Relaxed structures: Mg2Sn2P3As

In Mg2Sn2P3As, one P atom in 12 (site 1 of 2) was replaced by Si, Ge or Se. All runs used one cell of 32 atoms, in which the atoms and the lattice relaxed.

Si substituting for P (site 1 of 2) in Mg2Sn2P3As (C2), 1 in 12, spin-polarized, relaxed in r2SCAN:
32
Lattice="2.7273 5.9726 -5.2904 2.7273 -5.9726 -5.2904 -13.1125 0 0.0428" pbc="T T T"
Mg 3.47 -0.021 -9.88
P 1.511 -1.506 -9.222
P -5.113 1.507 -9.188
Sn -0.458 -0.053 -8.523
Si -2.465 -1.542 -7.914
P 4.091 1.499 -7.936
Sn 2.119 -3.04 -7.306
Sn -4.473 -0.053 -7.306
Sn 2.13 2.958 -7.309
P -6.442 -1.506 -6.606
P 0.182 1.507 -6.64
P -6.403 4.43 -6.55
Mg -1.733 -3.173 -5.916
Mg -8.401 -0.021 -5.948
Mg -1.775 3.001 -5.949
As -3.848 -4.5 -5.254
As 2.68 -1.5 -5.287
As -3.81 1.472 -5.284
As -10.338 4.473 -5.251
Mg -5.883 -2.971 -4.589
Mg 0.668 0.03 -4.618
Mg -5.925 2.799 -4.622
P -1.255 -1.543 -3.988
P -7.878 1.385 -3.881
Sn -3.213 -0.089 -3.298
Sn -9.788 -3.015 -3.229
Sn -9.777 2.933 -3.232
P -5.193 -1.511 -2.624
P 1.364 1.484 -2.645
Sn -7.172 -0.089 -1.95
P -2.507 1.385 -1.366
Mg -11.054 0.03 -0.63

Si substituting for P (site 1 of 2) in Mg2Sn2P3As (C2), 1 in 12, spin-polarized, relaxed in PBEsol (doubtful):
32
Lattice="2.7072 5.9118 -5.2783 2.7072 -5.9118 -5.2783 -13.1354 0 -0.0188" pbc="T T T"
Mg 3.421 -0.015 -9.857
P 1.47 -1.499 -9.219
P -5.162 1.487 -9.212
Sn -0.511 -0.091 -8.502
Si -2.507 -1.607 -7.927
P 4.061 1.486 -7.917
Sn -4.503 -0.091 -7.352
Sn 2.09 -3.014 -7.299
Sn 2.105 2.937 -7.275
P -6.484 -1.499 -6.634
P 0.149 1.487 -6.642
P -6.451 4.392 -6.617
Mg -8.435 -0.015 -5.997
Mg -1.8 2.976 -5.963
Mg -1.734 -3.109 -5.885
As -3.876 -4.447 -5.255
As 2.652 -1.466 -5.293
As -3.845 1.465 -5.321
As -10.373 4.446 -5.283
Mg -5.987 2.803 -4.691
Mg -5.921 -2.936 -4.612
Mg 0.632 0.038 -4.614
P -1.27 -1.52 -3.959
P -7.909 1.368 -3.926
Sn -9.826 -2.975 -3.301
Sn -3.242 -0.075 -3.313
Sn -9.811 2.898 -3.276
P -5.214 -1.5 -2.649
P 1.354 1.455 -2.639
Sn -7.187 -0.075 -1.984
P -2.519 1.368 -1.371
Mg -11.06 0.038 -0.684

Ge substituting for P (site 1 of 2) in Mg2Sn2P3As (C2), 1 in 12, spin-polarized, relaxed in r2SCAN:
32
Lattice="2.7303 5.9686 -5.296 2.7303 -5.9686 -5.296 -13.1325 0 0.0405" pbc="T T T"
Mg 3.483 -0.019 -9.891
P 1.522 -1.503 -9.239
P -5.125 1.509 -9.196
Sn -0.453 -0.058 -8.533
Ge -2.471 -1.607 -7.924
P 4.095 1.505 -7.944
Sn 2.122 -3.034 -7.32
Sn -4.489 -0.058 -7.315
Sn 2.134 2.962 -7.308
P 0.183 1.509 -6.652
P -6.463 -1.503 -6.608
P -6.417 4.437 -6.572
Mg -8.424 -0.019 -5.957
Mg -1.777 3 -5.959
Mg -1.72 -3.187 -5.878
As -3.856 -4.496 -5.256
As 2.674 -1.495 -5.298
As -3.816 1.472 -5.296
As -10.346 4.474 -5.253
Mg -5.952 2.782 -4.674
Mg -5.895 -2.968 -4.593
Mg 0.666 0.038 -4.625
P -1.255 -1.531 -3.98
P -7.897 1.385 -3.887
Sn -3.223 -0.083 -3.301
Sn -9.806 -3.007 -3.244
Sn -9.794 2.934 -3.232
P -5.201 -1.508 -2.628
P 1.365 1.484 -2.648
Sn -7.179 -0.083 -1.955
P -2.505 1.385 -1.369
Mg -11.068 0.038 -0.63

Ge substituting for P (site 1 of 2) in Mg2Sn2P3As (C2), 1 in 12, spin-polarized, relaxed in PBEsol (doubtful):
32
Lattice="2.7083 5.9048 -5.2819 2.7083 -5.9048 -5.2819 -13.1591 0 -0.0279" pbc="T T T"
Mg 3.432 -0.012 -9.863
P -5.18 1.49 -9.22
Sn -0.508 -0.095 -8.51
Ge -2.517 -1.679 -7.937
P 4.062 1.493 -7.923
Sn -4.526 -0.095 -7.363
Sn 2.091 -3.007 -7.312
Sn 2.106 2.942 -7.271
P 0.146 1.49 -6.653
P -6.512 -1.494 -6.638
P -6.471 4.399 -6.643
Mg -8.466 -0.012 -6.01
Mg -1.806 2.974 -5.971
Mg -1.718 -3.124 -5.842
As -3.886 -4.441 -5.26
As 2.642 -1.459 -5.304
As -3.856 1.464 -5.331
As -10.384 4.445 -5.288
Mg -6.025 2.781 -4.749
Mg -5.937 -2.931 -4.62
Mg 0.628 0.047 -4.621
P -1.231 4.411 -3.953
P -1.271 -1.506 -3.949
P -7.935 1.365 -3.935
Sn -9.849 -2.963 -3.321
Sn -3.255 -0.07 -3.316
Sn -9.833 2.898 -3.279
P -5.225 -1.499 -2.655
P 1.354 1.453 -2.641
Sn -7.195 -0.07 -1.993
P -2.516 1.365 -1.375
Mg -11.078 0.047 -0.689

Se substituting for P (site 1 of 2) in Mg2Sn2P3As (C2), 1 in 12, relaxed in r2SCAN:
32
Lattice="2.7753 5.8922 -5.3151 2.7753 -5.8922 -5.3151 -13.2898 0 0.0708" pbc="T T T"
Mg 3.601 0.018 -9.969
P -5.195 1.413 -9.135
Sn -0.209 -0.103 -8.73
P 4.163 1.483 -7.973
Se -2.482 -1.376 -7.937
Sn 2.204 -3.029 -7.349
Sn 2.175 2.914 -7.333
Sn -4.755 -0.103 -7.144
P 0.231 1.413 -6.74
P -6.446 4.398 -6.604
P -6.7 -1.602 -6.497
Mg -1.767 -2.971 -5.983
Mg -1.771 2.855 -6.048
Mg -8.565 0.018 -5.905
As -3.843 -4.403 -5.31
As 2.695 -1.479 -5.316
As -3.896 1.489 -5.249
As -10.434 4.414 -5.243
Mg 0.655 0.001 -4.653
Mg -5.972 2.922 -4.577
Mg -5.968 -3.037 -4.512
P -1.039 4.29 -4.063
P -1.293 -1.494 -3.956
P -7.938 1.452 -3.886
Sn -3.268 -0.065 -3.262
Sn -9.914 -2.978 -3.226
Sn -9.943 2.863 -3.211
P 1.388 1.393 -2.658
P -5.257 -1.496 -2.622
Sn -7.247 -0.065 -1.982
P -2.576 1.452 -1.358
Mg -11.17 0.001 -0.591

Se substituting for P (site 1 of 2) in Mg2Sn2P3As (C2), 1 in 12, relaxed in PBEsol:
32
Lattice="2.7702 5.8769 -5.3108 2.7702 -5.8769 -5.3108 -13.2407 0 0.0835" pbc="T T T"
Mg 3.589 0.021 -9.956
P -5.173 1.401 -9.111
Sn -0.197 -0.103 -8.729
P 4.155 1.477 -7.966
Se -2.465 -1.356 -7.924
Sn 2.205 -3.021 -7.338
Sn 2.177 2.91 -7.324
Sn -4.733 -0.103 -7.119
P 0.243 1.401 -6.738
P -6.411 4.38 -6.584
P -6.667 -1.607 -6.476
Mg -1.743 -2.961 -5.986
Mg -1.751 2.84 -6.048
Mg -8.519 0.021 -5.892
As -3.822 -4.379 -5.303
As 2.687 -1.462 -5.311
As -3.878 1.498 -5.235
As -10.387 4.415 -5.227
Mg 0.642 0.005 -4.646
Mg -5.957 2.915 -4.552
Mg -5.949 -3.037 -4.49
P -1.034 4.27 -4.062
P -1.289 -1.497 -3.954
P -7.909 1.444 -3.872
Sn -3.254 -0.067 -3.257
Sn -9.877 -2.967 -3.213
Sn -9.905 2.856 -3.2
P 1.385 1.383 -2.655
P -5.235 -1.496 -2.614
Sn -7.217 -0.067 -1.97
P -2.561 1.444 -1.355
Mg -11.112 0.005 -0.581
